Y2PtPdP2 (P-6m2)

Y2PtPdP2 was derived from La2PtPdP2 (P-6m2) by replacing La by Y.

The geometry is from PBEsol (our DFT code, 420 eV cutoff) under symmetry constraints. Single-point runs followed with the hybrid HSE06 (our DFT code). Values from the machine-learned potential PET-OMat-S and r2SCAN (VASP) follow a separate relaxation.

Computing times, on virtual CPUs of a shared AMD EPYC server
Method | k-points | One run
PBEsol (our DFT code) | 11×11×5 | 27 s on 1 CPU
r2SCAN (VASP) | 11×11×5 | not given
mBEEF (VASP) | 11×11×5 | not given
HSE06 (our DFT code) | 9×9×4 | 2.1 min on 4 CPUs
HSE12s (our DFT code) | 9×9×4 | 2.4 min on 4 CPUs
PET-OMat-S | n/a | under 1 s on 1 CPU
One run is the wall time to compute the 6-atom cell from scratch, at fixed geometry with those k-points, plus any analysis of its bands, orbitals and charges, which differs between methods.

PBEsol: This metal's phonons change too much with the k-mesh or smearing to give. The formation energy's elemental references include orthorhombic P. HSE06 tends to make a metal's bands too wide and its moments too large, so a GGA is often nearer to measurement. The density of states is a broadened average over interpolated bands, and can be 20% or more from the value at the Fermi level itself.

Hexagonal, P-6m2 (No. 187), with a = 4.091 Å, c = 7.623 Å
P 1d (1/3, 2/3, 1/2), 1e (2/3, 1/3, 0)
Pd 1c (1/3, 2/3, 0)
Y 2g (0, 0, 0.249)
Pt 1f (2/3, 1/3, 1/2)

Property | PBEsol | HSE06 | PET-OMat-S | r2SCAN
Formation energy (eV/atom) | −1.366 | n/a | −1.321 | −1.456
Volume per atom (Å³) | 18.41 | n/a | 19.06 | 18.90
Bulk modulus (GPa) | n/a | n/a | 119 | n/a
Density of states at E_F (states/eV per atom) | 0.39 | 0.31 | n/a | 0.36

It has no band gap in PBEsol. It has none in HSE06 or HSE12s either.

At 0 K, PBEsol finds no imaginary vibration at the zone centre.